Crystal record: Ru2Ge (Fm-3m)

This crystal was built from Pt2Ge (I4/mmm) by replacing Pt by Ru.

How was it computed?
We optimised the atoms and lattice with plane-wave r2SCAN in VASP, keeping the symmetry. We then ran the hybrid HSEsol (VASP) on the result. For comparison we relaxed it with PBEsol (VASP).

Computing times, on virtual CPUs of a shared Intel Xeon server
Method | k-points | One run
r2SCAN (VASP) | 13×13×13 | 96 s on 1 CPU
PBEsol (VASP) | 13×13×13 | 35 s on 1 CPU
HSEsol (VASP) | 10×10×10 | 17 min on 16 CPUs
RPA@r2SCAN (VASP) | n/a | 44 min on 8 CPUs
One run is the wall time to compute the 3-atom cell from scratch, at fixed geometry with those k-points, plus any analysis of its bands, orbitals and charges, which differs between methods. HSEsol (VASP) takes its exact exchange from every second k-point along each axis. The RPA's time for a cell covers about twenty starts of its program, on the primitive cell and several k-meshes, which count as one run.

A machine-learned potential finds that this structure, once disturbed, distorts and gains at least 212 meV per atom. The Fermi velocity is from interpolated bands, which at times puts it 10 to 20% too low. HSEsol tends to make a metal's bands too wide and its moments too large, so a GGA is often nearer to measurement. HSEsol is HSE06's screened hybrid on PBEsol in place of PBE. The density of states is a broadened average over interpolated bands, and can be 20% or more from the value at the Fermi level itself.

Where are the atoms?
data_Ru2Ge
_symmetry_space_group_name_H-M 'Fm-3m'
_symmetry_Int_Tables_number 225
_cell_length_a 5.719
_cell_length_b 5.719
_cell_length_c 5.719
_cell_angle_alpha 90
_cell_angle_beta 90
_cell_angle_gamma 90
loop_
_atom_site_label
_atom_site_fract_x
_atom_site_fract_y
_atom_site_fract_z
Ge1 0 0 0
Ru1 0.25 0.25 0.25

What does the calculation predict?
Property | r2SCAN | HSEsol | PBEsol
Formation energy (eV/atom) | 0.244 | n/a | 0.291
Volume per atom (Å³) | 15.59 | n/a | 15.37
Density of states at E_F (states/eV per atom) | 1.27 | 0.89 | 1.35
Highest phonon at Γ (cm⁻¹) | 277 | n/a | 281
Mean Fermi velocity (10⁵ m/s) | 4.5 | 6.8 | 4.4

It has no band gap in r2SCAN, and the states at the Fermi level are mainly Ru d. It has none in HSEsol either.

What is known of its stability?
At 0 K, r2SCAN finds no imaginary vibration at the zone centre, though PBEsol finds it unstable against strain. In r2SCAN it is unstable against its elements. The RPA's numerical error is about 5 meV per atom in a crystal with a clear gap and 15 in one without, or at times three times that, so it doesn't resolve smaller differences. In RPA@r2SCAN (VASP), at the r2SCAN geometry, this crystal's formation energy from the elements is 0.276 eV/atom.